Computed properties of Ti4ZrN4 (I4/m)

Ti4ZrN4 was modelled from Hf4ZrN4 (I4/m) by replacing Hf by Ti.

How was it computed?
Our DFT code relaxed the cell in PBEsol, with our DFT code's soft PAW datasets, plane waves to 420 eV, Gaussian smearing of 0.1 eV. A copy was also relaxed with the hybrid HSE06 (our DFT code) and the machine-learned potential SevenNet-l3i5.

Computing times, on virtual CPUs of a shared Intel Xeon server
Method | k-points | One run
PBEsol (our DFT code) | 8×8×8 | 96 s on 1 CPU
TM (VASP) | 8×8×8 | not given
r2SCAN (our DFT code) | 8×8×8 | 69 s on 1 CPU
HSE06 (our DFT code) | 8×8×8 | 2.6 min on 6 CPUs
HSEsol (our DFT code) | 8×8×8 | 2.2 min on 6 CPUs
SevenNet-l3i5 | n/a | 1.8 s on 1 CPU
PBEsol+DMFT (w2dynamics) | 10×10×10 | not given
One run is the wall time to compute the 9-atom cell from scratch, at fixed geometry with those k-points, plus any analysis of its bands, orbitals and charges, which differs between methods. DMFT's k-points and times are for primitive cells, which can have fewer atoms, and one run covers its bands and all the iterations of its loop.

HSE06 tends to make a metal's bands too wide and its moments too large, so a GGA is often nearer to measurement. The density of states is a broadened average over interpolated bands, and can be 20% or more from the value at the Fermi level itself.

What does the calculation predict?
Property | Method and value
Formation energy (eV/atom) | PBEsol gives −1.780, HSE06 gives −1.700, SevenNet-l3i5 gives −1.620
Volume per atom (Å³) | PBEsol gives 10.84, HSE06 gives 10.87, SevenNet-l3i5 gives 11.15
Bulk modulus (GPa) | PBEsol gives 246, SevenNet-l3i5 gives 238
Density of states at E_F (states/eV per atom) | PBEsol gives 0.47, HSE06 gives 0.38
Shear modulus (GPa) | PBEsol gives 146, SevenNet-l3i5 gives 132
Debye temperature from elasticity (K) | PBEsol gives 751, SevenNet-l3i5 gives 720

It has no band gap in PBEsol, and the states at the Fermi level are mainly Ti d. It has none in HSE06 or HSEsol either. Dynamical mean-field theory (PBEsol+DMFT in w2dynamics; U = 4.6 eV and J = 0.57 eV on Ti d; a static U of 6 eV on N p) describes the paramagnet at 600 K. Such results depend on U and J, and some true Mott insulators stay metals. The paramagnet is a Fermi liquid. It has a mass enhancement of 1.1 and no large unscreened d moment.

What is known of its stability?
At 0 K, PBEsol finds no imaginary vibration at the zone centre.

Where are the atoms?
The crystal is tetragonal (I4/m). Its primitive cell in extended XYZ format, in Å:
9
Lattice="-3.4115 3.4115 2.0953 3.4115 -3.4115 2.0953 3.4115 3.4115 -2.0953" pbc="T T T"
N 4.72 0.713 0
N -1.309 2.699 2.095
N 0.713 2.103 0
N 2.699 1.309 2.095
Zr 0 0 0
Ti 2.668 1.247 0
Ti 0.743 2.165 2.095
Ti 1.247 4.155 0
Ti 2.165 -0.743 2.095